Relaxed structures: FeCo3Ga4

The amount of Al in FeCo3Ga4 was varied, by putting it in place of one Ga atom (next to 4 Co and 4 Fe) in cells of 32, 16 and 8 atoms. In each cell the atoms and the lattice relaxed.

FeCo3Ga4 (P4/mmm), spin-polarized, relaxed in AM05 (VASP):
{"group": "P4/mmm", "cell": {"a": 2.838, "c": 11.343}, "sites": [["Co", "1b", 0, 0, 0.5], ["Co", "2g", 0, 0, 0.2517], ["Fe", "1a", 0, 0, 0], ["Ga", "2h", 0.5, 0.5, 0.1236], ["Ga", "2h", 0.5, 0.5, 0.3745]]}

FeCo3Ga4 (P4/mmm), spin-polarized, relaxed in r2SCAN+rVV10 (our DFT code) (doubtful):
{"group": "P4/mmm", "cell": {"a": 2.822, "c": 11.901}, "sites": [["Co", "1b", 0, 0, 0.5], ["Co", "2g", 0, 0, 0.26], ["Fe", "1a", 0, 0, 0], ["Ga", "2h", 0.5, 0.5, 0.1396], ["Ga", "2h", 0.5, 0.5, 0.3796]]}

FeCo3Ga4 (P4/mmm), spin-polarized, relaxed in HSE12 (our DFT code) (doubtful):
{"group": "P4/mmm", "cell": {"a": 2.894, "c": 12.347}, "sites": [["Co", "1b", 0, 0, 0.5], ["Co", "2g", 0, 0, 0.26], ["Fe", "1a", 0, 0, 0], ["Ga", "2h", 0.5, 0.5, 0.1461], ["Ga", "2h", 0.5, 0.5, 0.3881]]}

FeCo3Ga4 (P4/mmm), spin-polarized, relaxed in HSE06 (our DFT code) (doubtful):
{"group": "P4/mmm", "cell": {"a": 2.879, "c": 12.227}, "sites": [["Co", "1b", 0, 0, 0.5], ["Co", "2g", 0, 0, 0.2599], ["Fe", "1a", 0, 0, 0], ["Ga", "2h", 0.5, 0.5, 0.1468], ["Ga", "2h", 0.5, 0.5, 0.3851]]}

Al substituting for Ga (next to 4 Co and 4 Fe) in FeCo3Ga4 (P4/mmm), 6.25% Al, spin-polarized, relaxed in r2SCAN (our DFT code) (doubtful):
{"group": "I4mm", "cell": {"a": 5.668, "c": 23.835}, "sites": [["Al", "2a", 0, 0, 0.3208], ["Co", "8c", 0.2492, 0.2492, 0.8799], ["Co", "8c", 0.2495, 0.2495, 0.4999], ["Co", "8c", 0.2497, 0.2497, 0.1201], ["Fe", "8c", 0.2493, 0.2493, 0.7499], ["Ga", "2a", 0, 0, 0.0602], ["Ga", "2a", 0, 0, 0.1806], ["Ga", "2a", 0, 0, 0.4389], ["Ga", "2a", 0, 0, 0.5603], ["Ga", "2a", 0, 0, 0.6801], ["Ga", "2a", 0, 0, 0.8198], ["Ga", "2a", 0, 0, 0.9402], ["Ga", "4b", 0, 0.5, 0.0602], ["Ga", "4b", 0, 0.5, 0.1797], ["Ga", "4b", 0, 0.5, 0.3202], ["Ga", "4b", 0, 0.5, 0.4398]]}

Al substituting for Ga (next to 4 Co and 4 Fe) in FeCo3Ga4 (P4/mmm), 6.25% Al, spin-polarized, relaxed in PBEsol (our DFT code):
{"group": "I4mm", "cell": {"a": 5.685, "c": 22.696}, "sites": [["Al", "2a", 0, 0, 0.3116], ["Co", "8c", 0.2494, 0.2494, 0.1242], ["Co", "8c", 0.2494, 0.2494, 0.8759], ["Co", "8c", 0.2495, 0.2495, 0.5], ["Fe", "8c", 0.2486, 0.2486, 0.7499], ["Ga", "2a", 0, 0, 0.0627], ["Ga", "2a", 0, 0, 0.1893], ["Ga", "2a", 0, 0, 0.4365], ["Ga", "2a", 0, 0, 0.5629], ["Ga", "2a", 0, 0, 0.6877], ["Ga", "2a", 0, 0, 0.812], ["Ga", "2a", 0, 0, 0.9377], ["Ga", "4b", 0, 0.5, 0.0627], ["Ga", "4b", 0, 0.5, 0.1881], ["Ga", "4b", 0, 0.5, 0.3118], ["Ga", "4b", 0, 0.5, 0.4373]]}

Al substituting for Ga (next to 4 Co and 4 Fe) in FeCo3Ga4 (P4/mmm), 6.25% Al, spin-polarized, relaxed in r2SCAN+rVV10 (our DFT code) (doubtful):
{"group": "I4mm", "cell": {"a": 5.643, "c": 23.792}, "sites": [["Al", "2a", 0, 0, 0.3208], ["Co", "8c", 0.249, 0.249, 0.8799], ["Co", "8c", 0.2495, 0.2495, 0.5], ["Co", "8c", 0.2498, 0.2498, 0.1201], ["Fe", "8c", 0.2498, 0.2498, 0.2499], ["Ga", "2a", 0, 0, 0.0603], ["Ga", "2a", 0, 0, 0.1808], ["Ga", "2a", 0, 0, 0.4389], ["Ga", "2a", 0, 0, 0.5604], ["Ga", "2a", 0, 0, 0.6804], ["Ga", "2a", 0, 0, 0.8193], ["Ga", "2a", 0, 0, 0.9401], ["Ga", "4b", 0, 0.5, 0.0602], ["Ga", "4b", 0, 0.5, 0.1799], ["Ga", "4b", 0, 0.5, 0.3199], ["Ga", "4b", 0, 0.5, 0.4397]]}

Al substituting for Ga (next to 4 Co and 4 Fe) in FeCo3Ga4 (P4/mmm), 12.5% Al, spin-polarized, relaxed in PBEsol (our DFT code):
16
Lattice="-2.8408 2.8408 0 -2.8408 -2.8408 0 2.8408 0 11.3479" pbc="T T T"
Al -1.42 -1.42 1.401
Ga -1.42 1.42 1.401
Co -2.841 0 2.858
Co 0 0 2.858
Ga -1.42 -1.42 4.242
Ga -1.42 1.42 4.251
Co -2.841 0 5.673
Co 0 0 5.673
Ga -1.42 -1.42 7.097
Ga -1.42 1.42 7.1
Co -2.841 0 8.494
Co 0 0 8.494
Ga -1.42 -1.42 9.944
Ga -1.42 1.42 9.96
Fe -2.841 0 11.343
Fe 0 0 11.343

Al substituting for Ga (next to 4 Co and 4 Fe) in FeCo3Ga4 (P4/mmm), 12.5% Al, spin-polarized, relaxed in r2SCAN+rVV10 (our DFT code) (doubtful):
16
Lattice="-2.8179 2.8179 0 -2.8179 -2.8179 0 2.8179 0 11.8987" pbc="T T T"
Al -1.409 -1.409 1.669
Ga -1.409 1.409 1.658
Co -2.818 0 3.091
Co 0 0 3.091
Ga -1.409 -1.409 4.506
Ga -1.409 1.409 4.516
Co -2.818 0 5.947
Co 0 0 5.947
Ga -1.409 -1.409 7.381
Ga -1.409 1.409 7.386
Co -2.818 0 8.808
Co 0 0 8.808
Ga -1.409 -1.409 10.232
Ga -1.409 1.409 10.259
Fe -2.818 0 11.894
Fe 0 0 11.894

Al substituting for Ga (next to 4 Co and 4 Fe) in FeCo3Ga4 (P4/mmm), 25% Al, spin-polarized, relaxed in r2SCAN (our DFT code) (doubtful):
8
Lattice="2.9004 0 0 0 2.9004 0 0 0 11.2133" pbc="T T T"
Al 1.45 1.45 1.452
Co 0 0 2.826
Ga 1.45 1.45 4.206
Co 0 0 5.603
Ga 1.45 1.45 6.996
Co 0 0 8.394
Ga 1.45 1.45 9.778
Fe 0 0 11.205

Al substituting for Ga (next to 4 Co and 4 Fe) in FeCo3Ga4 (P4/mmm), 25% Al, spin-polarized, relaxed in PBEsol (our DFT code):
8
Lattice="2.8408 0 0 0 2.8408 0 0 0 11.3327" pbc="T T T"
Al 1.42 1.42 1.398
Co 0 0 2.854
Ga 1.42 1.42 4.235
Co 0 0 5.663
Ga 1.42 1.42 7.091
Co 0 0 8.485
Ga 1.42 1.42 9.944
Fe 0 0 11.326

Al substituting for Ga (next to 4 Co and 4 Fe) in FeCo3Ga4 (P4/mmm), 25% Al, spin-polarized, relaxed in AM05 (VASP):
8
Lattice="2.8371 0 0 0 2.8371 0 0 0 11.324" pbc="T T T"
Al 1.419 1.419 1.399
Co 0 0 2.853
Ga 1.419 1.419 4.233
Co 0 0 5.66
Ga 1.419 1.419 7.086
Co 0 0 8.478
Ga 1.419 1.419 9.934
Fe 0 0 11.315

Al substituting for Ga (next to 4 Co and 4 Fe) in FeCo3Ga4 (P4/mmm), 25% Al, spin-polarized, relaxed in r2SCAN+rVV10 (our DFT code) (doubtful):
8
Lattice="2.8187 0 0 0 2.8187 0 0 0 11.884" pbc="T T T"
Al 1.409 1.409 1.669
Co 0 0 3.086
Ga 1.409 1.409 4.499
Co 0 0 5.937
Ga 1.409 1.409 7.374
Co 0 0 8.797
Ga 1.409 1.409 10.237
Fe 0 0 11.879

Al substituting for Ga (next to 4 Co and 4 Fe) in FeCo3Ga4 (P4/mmm), 25% Al, spin-polarized, relaxed in HSE12 (our DFT code) (doubtful):
8
Lattice="3.0192 0 0 0 3.0192 0 0 0 11.4662" pbc="T T T"
Fe 0 0 0.03
Al 1.51 1.51 1.476
Co 0 0 2.883
Ga 1.51 1.51 4.344
Co 0 0 5.725
Ga 1.51 1.51 7.077
Co 0 0 8.578
Ga 1.51 1.51 10.019

Al substituting for Ga (next to 4 Co and 4 Fe) in FeCo3Ga4 (P4/mmm), 25% Al, spin-polarized, relaxed in HSE06 (our DFT code) (doubtful):
8
Lattice="3.0224 0 0 0 3.0224 0 0 0 11.0459" pbc="T T T"
Fe 0 0 0.007
Al 1.511 1.511 1.459
Co 0 0 2.669
Ga 1.511 1.511 4.146
Co 0 0 5.522
Ga 1.511 1.511 6.89
Co 0 0 8.364
Ga 1.511 1.511 9.603
